Relaxed structures: Na2BaMgP2O8

In Na2BaMgP2O8, one O atom in 24 (5-fold site) was replaced by N or S. All runs used one cell of 42 atoms, in which the atoms and the lattice relaxed.

Na2BaMgP2O8 (P-3), relaxed in r2SCAN:
{"group": "P-3", "cell": {"a": 5.3, "c": 6.966}, "sites": [["Ba", "1a", 0, 0, 0], ["Mg", "1b", 0, 0, 0.5], ["Na", "2d", "1/3", "2/3", 0.6797], ["O", "2d", "1/3", "2/3", 0.0245], ["O", "6g", 0.1287, 0.3565, 0.3219], ["P", "2d", "1/3", "2/3", 0.2436]]}

Na2BaMgP2O8 (P-3), relaxed in r2SCAN+D4:
{"group": "P-3", "cell": {"a": 5.284, "c": 6.936}, "sites": [["Ba", "1a", 0, 0, 0], ["Mg", "1b", 0, 0, 0.5], ["Na", "2d", "1/3", "2/3", 0.6789], ["O", "2d", "1/3", "2/3", 0.0233], ["O", "6g", 0.1274, 0.3562, 0.3219], ["P", "2d", "1/3", "2/3", 0.2432]]}

N substituting for O (5-fold site) in Na2BaMgP2O8 (P-3), 1 in 24, spin-polarized, relaxed in r2SCAN:
{"group": "R3", "cell": {"a": 9.183, "c": 20.973}, "sites": [["Ba", "9b", 0.0007, 0.6669, 0.6664], ["Mg", "9b", 0.0003, 0.6663, 0.167], ["N", "3a", 0, 0, 0.0059], ["Na", "3a", 0, 0, 0.2278], ["Na", "3a", 0, 0, 0.5602], ["Na", "3a", 0, 0, 0.8903], ["Na", "9b", 0.0002, 0.335, 0.1064], ["O", "3a", 0, 0, 0.3417], ["O", "3a", 0, 0, 0.6751], ["O", "9b", 0.001, 0.3336, 0.6582], ["O", "9b", 0.0319, 0.8606, 0.4404], ["O", "9b", 0.0332, 0.8615, 0.7739], ["O", "9b", 0.0352, 0.8628, 0.109], ["O", "9b", 0.1704, 0.3645, 0.5587], ["O", "9b", 0.1714, 0.3662, 0.8927], ["O", "9b", 0.172, 0.3658, 0.2266], ["P", "3a", 0, 0, 0.083], ["P", "3a", 0, 0, 0.4144], ["P", "3a", 0, 0, 0.7478], ["P", "9b", 0.0001, 0.3335, 0.252]]}

N substituting for O (5-fold site) in Na2BaMgP2O8 (P-3), 1 in 24, spin-polarized, relaxed in PBEsol:
{"group": "R3", "cell": {"a": 9.176, "c": 20.964}, "sites": [["Ba", "9b", 0.0024, 0.6669, 0.3331], ["Mg", "9b", 0.0002, 0.6673, 0.1669], ["N", "3a", 0, 0, 0.6718], ["Na", "3a", 0, 0, 0.2276], ["Na", "3a", 0, 0, 0.5574], ["Na", "3a", 0, 0, 0.8949], ["Na", "9b", 0.0002, 0.3355, 0.7726], ["O", "3a", 0, 0, 0.0072], ["O", "3a", 0, 0, 0.3407], ["O", "9b", 0.0026, 0.3349, 0.3258], ["O", "9b", 0.0311, 0.8591, 0.1064], ["O", "9b", 0.033, 0.8604, 0.44], ["O", "9b", 0.0356, 0.8621, 0.7753], ["O", "9b", 0.171, 0.364, 0.2257], ["O", "9b", 0.1723, 0.3659, 0.5599], ["O", "9b", 0.1729, 0.3653, 0.8942], ["P", "3a", 0, 0, 0.0803], ["P", "3a", 0, 0, 0.4138], ["P", "3a", 0, 0, 0.749], ["P", "9b", 0.0003, 0.3335, 0.2526]]}

N substituting for O (5-fold site) in Na2BaMgP2O8 (P-3), 1 in 24, spin-polarized, relaxed in r2SCAN+D4:
{"group": "R3", "cell": {"a": 9.157, "c": 20.882}, "sites": [["Ba", "9b", 0.0009, 0.6668, 0.3331], ["Mg", "9b", 0.0003, 0.6663, 0.8336], ["N", "3a", 0, 0, 0.6722], ["Na", "3a", 0, 0, 0.2268], ["Na", "3a", 0, 0, 0.5566], ["Na", "3a", 0, 0, 0.8943], ["Na", "9b", 0.0002, 0.335, 0.7734], ["O", "3a", 0, 0, 0.0079], ["O", "3a", 0, 0, 0.3413], ["O", "9b", 0.0012, 0.3337, 0.3252], ["O", "9b", 0.0326, 0.8608, 0.1071], ["O", "9b", 0.034, 0.8618, 0.4406], ["O", "9b", 0.036, 0.863, 0.7757], ["O", "9b", 0.1709, 0.3653, 0.2253], ["O", "9b", 0.1719, 0.367, 0.5594], ["O", "9b", 0.1725, 0.3666, 0.8933], ["P", "3a", 0, 0, 0.081], ["P", "3a", 0, 0, 0.4143], ["P", "3a", 0, 0, 0.7496], ["P", "9b", 0, 0.3335, 0.9188]]}

S substituting for O (5-fold site) in Na2BaMgP2O8 (P-3), 1 in 24, relaxed in r2SCAN:
{"group": "R3", "cell": {"a": 9.219, "c": 21.295}, "sites": [["Ba", "9b", 0.0002, 0.6572, 0.6663], ["Mg", "9b", 0.0007, 0.6684, 0.1683], ["Na", "3a", 0, 0, 0.2263], ["Na", "3a", 0, 0, 0.5419], ["Na", "3a", 0, 0, 0.8974], ["Na", "9b", 0.0012, 0.3343, 0.7723], ["O", "3a", 0, 0, 0.0106], ["O", "3a", 0, 0, 0.3427], ["O", "9b", 0.0094, 0.336, 0.99], ["O", "9b", 0.0326, 0.862, 0.4407], ["O", "9b", 0.033, 0.8615, 0.1076], ["O", "9b", 0.0354, 0.8629, 0.78], ["O", "9b", 0.1694, 0.3633, 0.2255], ["O", "9b", 0.1707, 0.366, 0.5603], ["O", "9b", 0.1726, 0.367, 0.8921], ["P", "3a", 0, 0, 0.0824], ["P", "3a", 0, 0, 0.4141], ["P", "3a", 0, 0, 0.7568], ["P", "9b", 0.0017, 0.3344, 0.9183], ["S", "3a", 0, 0, 0.6633]]}

S substituting for O (5-fold site) in Na2BaMgP2O8 (P-3), 1 in 24, relaxed in PBEsol:
{"group": "R3", "cell": {"a": 9.208, "c": 21.27}, "sites": [["Ba", "9b", 0.0007, 0.6581, 0.9996], ["Mg", "9b", 0.0006, 0.6686, 0.5016], ["Na", "3a", 0, 0, 0.231], ["Na", "3a", 0, 0, 0.5608], ["Na", "3a", 0, 0, 0.8748], ["Na", "9b", 0, 0.3324, 0.438], ["O", "3a", 0, 0, 0.3429], ["O", "3a", 0, 0, 0.6748], ["O", "9b", 0.009, 0.3357, 0.3246], ["O", "9b", 0.0323, 0.8608, 0.7734], ["O", "9b", 0.0328, 0.8604, 0.4404], ["O", "9b", 0.0358, 0.8621, 0.1128], ["O", "9b", 0.1705, 0.3633, 0.5595], ["O", "9b", 0.1717, 0.3657, 0.8943], ["O", "9b", 0.1734, 0.3667, 0.2263], ["P", "3a", 0, 0, 0.0895], ["P", "3a", 0, 0, 0.4151], ["P", "3a", 0, 0, 0.7466], ["P", "9b", 0.0013, 0.3342, 0.2525], ["S", "3a", 0, 0, 0.9957]]}

S substituting for O (5-fold site) in Na2BaMgP2O8 (P-3), 1 in 24, relaxed in r2SCAN+D4:
{"group": "R3", "cell": {"a": 9.193, "c": 21.196}, "sites": [["Ba", "9b", 0.0005, 0.6576, 0.9997], ["Mg", "9b", 0.0007, 0.6685, 0.5016], ["Na", "3a", 0, 0, 0.2305], ["Na", "3a", 0, 0, 0.5597], ["Na", "3a", 0, 0, 0.8748], ["Na", "9b", 0.001, 0.3343, 0.1058], ["O", "3a", 0, 0, 0.3435], ["O", "3a", 0, 0, 0.6755], ["O", "9b", 0.009, 0.3358, 0.3238], ["O", "9b", 0.0332, 0.8622, 0.7739], ["O", "9b", 0.0336, 0.8617, 0.441], ["O", "9b", 0.0362, 0.8631, 0.1133], ["O", "9b", 0.1699, 0.3641, 0.5588], ["O", "9b", 0.1712, 0.3666, 0.8936], ["O", "9b", 0.173, 0.3677, 0.2256], ["P", "3a", 0, 0, 0.09], ["P", "3a", 0, 0, 0.4156], ["P", "3a", 0, 0, 0.7472], ["P", "9b", 0.0015, 0.3343, 0.2518], ["S", "3a", 0, 0, 0.9961]]}
